Relaxed structures: MgZn5O6

Films of MgZn5O6 with (100) faces were cut to different thicknesses. Each has the bulk's composition, and bare surfaces. Indices refer to the conventional cell of the ordered crystal (C2). On the cubic axes of the simpler crystal in which Mg and Zn aren't told apart, (100) is of the type {110}. The in-plane lattice was held at the bulk's, and all atoms relaxed.

The (100) surface of MgZn5O6 (C2), 4.8 Å film, relaxed in PBEsol (VASP):
12
Lattice="6.4471 0 0 0 4.5589 0 0 0 16.2255" pbc="T T F"
O 1.613 3.5 6.476
O 4.836 3.516 6.533
Zn 0.007 4.399 6.704
Zn 3.218 4.399 6.704
O 0.009 1.229 8.113
O 3.217 1.229 8.113
Zn 1.613 2.348 8.113
Mg 4.836 2.318 8.113
Zn 0.007 4.399 9.522
Zn 3.218 4.399 9.522
O 1.613 3.5 9.749
O 4.836 3.516 9.692

The (100) surface of MgZn5O6 (C2), 9.7 Å film, relaxed in PBEsol (VASP):
24
Lattice="6.4471 0 0 0 4.5589 0 0 0 21.0607" pbc="T T F"
O 1.614 3.474 6.468
O 4.835 3.491 6.537
Zn 0.007 4.363 6.74
Zn 3.218 4.367 6.745
Zn 1.613 2.303 8.048
O 0.002 1.189 8.115
O 3.223 1.188 8.123
Mg 4.836 2.293 8.08
Zn 0.002 0.04 9.744
O 1.611 3.449 9.706
O 4.838 3.444 9.705
Zn 3.224 0.03 9.753
Zn 1.614 2.31 11.307
Zn 4.835 2.319 11.316
O 0 1.165 11.356
O 3.226 1.17 11.355
O 1.614 3.468 12.937
O 4.836 3.469 12.946
Mg 0.002 0.013 12.981
Zn 3.224 0.024 13.013
Zn 1.62 2.088 14.315
Zn 4.83 2.084 14.321
O 0.003 1.211 14.524
O 3.224 1.195 14.592

The (100) surface of MgZn5O6 (C2), 14.5 Å film, relaxed in PBEsol (VASP):
36
Lattice="6.4471 0 0 0 4.5589 0 0 0 25.8958" pbc="T T F"
O 1.614 3.462 6.468
O 4.836 3.479 6.537
Zn 0.008 4.353 6.738
Zn 3.218 4.355 6.74
O 0.002 1.178 8.112
O 3.224 1.178 8.116
Zn 1.613 2.293 8.05
Mg 4.837 2.282 8.082
Zn 0.002 0.026 9.738
Zn 3.224 0.017 9.739
O 1.612 3.437 9.708
O 4.838 3.432 9.708
O 0 1.161 11.344
O 3.227 1.162 11.34
Zn 1.613 2.304 11.323
Zn 4.836 2.314 11.333
Mg 0.002 0.025 12.948
Zn 3.225 0.004 12.948
O 1.604 3.443 12.942
O 4.847 3.443 12.954
O 0.004 1.161 14.552
O 3.224 1.162 14.555
Zn 1.614 2.314 14.563
Zn 4.837 2.304 14.572
Zn 0.001 0.026 16.158
Zn 3.226 0.017 16.156
O 1.612 3.432 16.188
O 4.838 3.437 16.187
O 0.001 1.178 17.784
O 3.226 1.178 17.779
Mg 1.614 2.282 17.814
Zn 4.837 2.293 17.845
Zn 3.232 4.355 19.156
Zn 6.442 4.353 19.158
O 1.614 3.479 19.359
O 4.837 3.462 19.428
